Relaxed structures: BN

Sheets with different numbers of (0001) layers were taken from layered BN, stacked as in the bulk. Each sheet stands free in vacuum, and its atoms and in-plane lattice relaxed.

A sheet of BN (P-6m2), 3 layers, relaxed in LDA (GPAW):
6
Lattice="2.4883 0 0 -1.2441 2.1549 0 0 0 19.4806" pbc="T T F"
B 0 0 6.51
N 0 1.437 6.508
N 1.244 0.718 9.74
B 0 1.437 9.74
B 0 0 12.971
N 0 1.437 12.972
